Crystal record: CsK2RbI2Br2 (I-4m2)

This crystal was built from Cs2ClBr (P4/mmm; itself made from CsCl by substitution) by replacing 75% of the Cs by Rb in an ordered pattern, then replacing Cl by I, then replacing 66.7% of the Rb by K in an ordered pattern.

Structure relaxed by PBE in the program VASP. Relaxed separately: the machine-learned potential PET-OMat-S+D3(BJ) and PBEsol+D3(BJ) (GPAW).

Computing times, on virtual CPUs of a shared server
Method | k-points | One run
PBE (VASP) | 4×4×4 | not given
PBEsol+D3(BJ) (GPAW) | 4×4×4 | 3 min on 2 CPUs
PET-OMat-S+D3(BJ) | n/a | under 1 s on 1 CPU
One run is the wall time to compute the 8-atom cell from scratch, at fixed geometry with those k-points, plus any analysis of its bands, orbitals and charges, which differs between methods.

Spin-orbit coupling is left out of the properties listed below, though the crystal holds I. The formation energy's elemental references include the Br2 molecule and the I2 molecule.

data_CsK2RbI2Br2
_symmetry_space_group_name_H-M 'I-4m2'
_symmetry_Int_Tables_number 119
_cell_length_a 7.316
_cell_length_b 7.316
_cell_length_c 14.312
_cell_angle_alpha 90
_cell_angle_beta 90
_cell_angle_gamma 90
loop_
_atom_site_label
_atom_site_fract_x
_atom_site_fract_y
_atom_site_fract_z
I1 0 0 0.2438
Br1 0.5 0 0.0126
K1 0 0 0
Rb1 0 0 0.5
K2 0.5 0 0.25
Cs1 0 0.5 0.25

Cs has 2 Br at 3.76 and 4 I at 3.66 Å; Rb has 4 Br at 3.66 and 2 I at 3.67 Å.

At 0 K, PBE finds a vibration that is very soft or unstable, though PBE in the program GPAW finds no imaginary vibration at the zone centre.

Property | PBE | PET-OMat-S+D3(BJ) | PBEsol+D3(BJ)
Band gap (eV) | 3.82 | n/a | 3.85
Formation energy (eV/atom) | −1.697 | −1.848 | −1.887
Volume per atom (Å³) | 47.87 | 45.02 | 41.71
Bulk modulus (GPa) | 10 | 12 | n/a
Harmonic-mean electron mass (m_e) | 0.380 | n/a | 0.349
Long-wavelength refractive index | 1.61 | n/a | n/a

In PBE the gap is direct in this ordered cell; the valence edge is mainly I p.